Relaxed structures: CuCrS2

In CuCrS2, one S atom in 14 (4-fold site) was replaced by Cl, As or Te. All runs used one cell of 28 atoms, in which the atoms and the lattice relaxed.

Cl substituting for S (4-fold site) in CuCrS2 (R3m), 1 in 14, spin-polarized, relaxed in PBEsol (VASP):
{"group": "R3", "cell": {"a": 9.117, "c": 18.25}, "sites": [["Cl", "3a", 0, 0, 0.2618], ["Cr", "3a", 0, 0, 0.9982], ["Cr", "9b", 0.0453, 0.8072, 0.6668], ["Cr", "9b", 0.1367, 0.4209, 0.0026], ["Cu", "3a", 0, 0, 0.1397], ["Cu", "9b", 0.0458, 0.8099, 0.8124], ["Cu", "9b", 0.1421, 0.4305, 0.1471], ["S", "3a", 0, 0, 0.745], ["S", "9b", 0.0462, 0.8093, 0.4115], ["S", "9b", 0.0486, 0.8094, 0.9319], ["S", "9b", 0.1409, 0.4272, 0.7445], ["S", "9b", 0.1421, 0.4295, 0.2662]]}

As substituting for S (4-fold site) in CuCrS2 (R3m), 1 in 14, spin-polarized, relaxed in PBEsol (VASP):
{"group": "R3", "cell": {"a": 9.187, "c": 18.14}, "sites": [["As", "3a", 0, 0, 0.2627], ["Cr", "3a", 0, 0, 0.9994], ["Cr", "9b", 0.0476, 0.8097, 0.6669], ["Cr", "9b", 0.1404, 0.4256, 0.0002], ["Cu", "3a", 0, 0, 0.1385], ["Cu", "9b", 0.0418, 0.8062, 0.8127], ["Cu", "9b", 0.1416, 0.4271, 0.1451], ["S", "3a", 0, 0, 0.7452], ["S", "9b", 0.0474, 0.8099, 0.9332], ["S", "9b", 0.0476, 0.8104, 0.4119], ["S", "9b", 0.1428, 0.4287, 0.266], ["S", "9b", 0.1447, 0.4252, 0.7468]]}

Te substituting for S (4-fold site) in CuCrS2 (R3m), 1 in 14, spin-polarized, relaxed in PBEsol (VASP):
{"group": "R3", "cell": {"a": 9.232, "c": 18.346}, "sites": [["Cr", "3a", 0, 0, 0.9946], ["Cr", "9b", 0.0451, 0.808, 0.6669], ["Cr", "9b", 0.1309, 0.4144, 0.0035], ["Cu", "3a", 0, 0, 0.1292], ["Cu", "9b", 0.0391, 0.8074, 0.8134], ["Cu", "9b", 0.1395, 0.4309, 0.147], ["S", "3a", 0, 0, 0.7445], ["S", "9b", 0.0458, 0.8091, 0.4119], ["S", "9b", 0.0471, 0.8095, 0.933], ["S", "9b", 0.1422, 0.4315, 0.2667], ["S", "9b", 0.1428, 0.4202, 0.7467], ["Te", "3a", 0, 0, 0.2589]]}
